Relaxed structures: CaMoO4

Superlattices of CaMoO4 and CaSeO4 were built with (001) interfaces. Each has n planes of Mo and then n of Se, and n was varied. Each stands free: its atoms and lattice relaxed, so the two kinds of layer share one in-plane lattice. The two pure crystals are given unstrained, in the same structure.

Ca2MoSeO8 (I-4), 1 + 1 superlattice, relaxed in r2SCAN (VASP):
{"group": "I-4", "cell": {"a": 5.157, "c": 11.492}, "sites": [["Ca", "2a", 0, 0, 0], ["Ca", "2d", 0, 0.5, 0.75], ["Mo", "2b", 0, 0, 0.5], ["O", "8g", 0.141, 0.257, 0.5815], ["O", "8g", 0.1452, 0.7258, 0.1704], ["Se", "2c", 0, 0.5, 0.25]]}

Ca2MoSeO8 (I-4), 1 + 1 superlattice, relaxed in PBEsol (VASP):
{"group": "I-4", "cell": {"a": 5.137, "c": 11.418}, "sites": [["Ca", "2a", 0, 0, 0], ["Ca", "2d", 0, 0.5, 0.75], ["Mo", "2b", 0, 0, 0.5], ["O", "8g", 0.1425, 0.2578, 0.582], ["O", "8g", 0.1484, 0.7272, 0.1692], ["Se", "2c", 0, 0.5, 0.25]]}

Ca2MoSeO8 (I-4), 1 + 1 superlattice, relaxed in HSE06 (VASP):
{"group": "I-4", "cell": {"a": 5.164, "c": 11.562}, "sites": [["Ca", "2a", 0, 0, 0], ["Ca", "2d", 0, 0.5, 0.75], ["Mo", "2b", 0, 0, 0.5], ["O", "8g", 0.1383, 0.2549, 0.5806], ["O", "8g", 0.1417, 0.7255, 0.1716], ["Se", "2c", 0, 0.5, 0.25]]}

Ca2MoSeO8 (P2/c), 2 + 2 superlattice, relaxed in PBEsol (VASP):
{"group": "P2/c", "cell": {"a": 5.121, "b": 11.437, "c": 5.152, "beta": 90.09}, "sites": [["Ca", "2e", 0, 0.3751, 0.25], ["Ca", "2f", 0.5, 0.1243, 0.25], ["Mo", "2f", 0.5, 0.372, 0.75], ["O", "4g", 0.1463, 0.2059, 0.521], ["O", "4g", 0.2359, 0.0466, 0.8898], ["O", "4g", 0.2509, 0.4579, 0.6046], ["O", "4g", 0.356, 0.2913, 0.0083], ["Se", "2e", 0, 0.1254, 0.75]]}

Ca2MoSeO8 (P2/c), 2 + 2 superlattice, relaxed in HSE06 (VASP):
{"group": "P2/c", "cell": {"a": 5.154, "b": 11.566, "c": 5.178, "beta": 90.01}, "sites": [["Ca", "2e", 0, 0.1253, 0.25], ["Ca", "2f", 0.5, 0.3757, 0.25], ["Mo", "2f", 0.5, 0.1272, 0.75], ["O", "4g", 0.1395, 0.2969, 0.9774], ["O", "4g", 0.233, 0.4519, 0.6162], ["O", "4g", 0.2526, 0.0436, 0.892], ["O", "4g", 0.3603, 0.2073, 0.4956], ["Se", "2e", 0, 0.3751, 0.75]]}

CaSeO4 (I41/a), relaxed in r2SCAN (VASP):
{"group": "I4_1/a", "origin": 2, "cell": {"a": 5.069, "c": 11.63}, "sites": [["Ca", "4a", 0, 0.25, 0.125], ["O", "16f", 0.1323, 0.4913, 0.7017], ["Se", "4b", 0, 0.25, 0.625]]}

CaSeO4 (I41/a), relaxed in HSE06 (VASP):
{"group": "I4_1/a", "origin": 2, "cell": {"a": 5.073, "c": 11.701}, "sites": [["Ca", "4a", 0, 0.25, 0.125], ["O", "16f", 0.1308, 0.4897, 0.7007], ["Se", "4b", 0, 0.25, 0.625]]}
